Trigonal Sr3Cu4As4 from first principles

The starting structure is a calculated one from the Open Quantum Materials Database.

How was it computed?
The geometry is from r2SCAN (our DFT code, 500 eV cutoff) under symmetry constraints. Single-point runs followed with HLE17 (VASP). Values from PBEsol (our DFT code) and the machine-learned potential SevenNet-0 follow a separate relaxation.

Computing times, on virtual CPUs of a shared AMD EPYC server
Method | k-points | One run
r2SCAN (our DFT code) | 9×9×2 | 53 s on 1 CPU
r2SCAN (GPAW) | 9×9×2 | not given
PBEsol (our DFT code) | 9×9×2 | 41 s on 1 CPU
HLE17 (VASP) | 9×9×2 | not given
r2SCAN+rVV10 (our DFT code) | 9×9×2 | 47 s on 1 CPU
HSE12s (our DFT code) | 9×9×2 | 59 s on 8 CPUs
HSE06 (our DFT code) | 9×9×2 | 58 s on 8 CPUs
SevenNet-0 | n/a | under 1 s on 1 CPU
One run is the wall time to compute the 11-atom cell from scratch, at fixed geometry with those k-points, plus any analysis of its bands, orbitals and charges, which differs between methods.

HLE17 is the meta-GGA TPSS with its exchange raised by a quarter and its correlation halved, for band gaps. The density of states is a broadened average over interpolated bands, and can be 20% or more from the value at the Fermi level itself. The k-mesh alone can make changes of about 3% in the density of states, so its trend here is hardly resolved.

Where are the atoms?
data_Sr3Cu4As4
_symmetry_space_group_name_H-M 'P-3m1'
_symmetry_Int_Tables_number 164
_cell_length_a 4.172
_cell_length_b 4.172
_cell_length_c 15.73
_cell_angle_alpha 90
_cell_angle_beta 90
_cell_angle_gamma 120
loop_
_atom_site_label
_atom_site_fract_x
_atom_site_fract_y
_atom_site_fract_z
Cu1 0.3333 0.6667 0.1411
Cu2 0.6667 0.3333 0.4421
As1 0.3333 0.6667 0.4052
As2 0.6667 0.3333 0.138
Sr1 0 0 0
Sr2 0 0 0.2806

What does the calculation predict?
Property | Method and value
Formation energy (eV/atom) | r2SCAN gives −0.755, PBEsol gives −0.637, SevenNet-0 gives −0.633
Bulk modulus (GPa) | PBEsol gives 69
Density of states within 0.4 eV of E_F (states/eV per atom) | r2SCAN gives 0.36, PBEsol gives 0.37, HLE17 gives 0.41

What is known of its stability?
At 0 K, SevenNet-0 finds it unstable, with imaginary vibration at the zone centre (down to 32i cm⁻¹).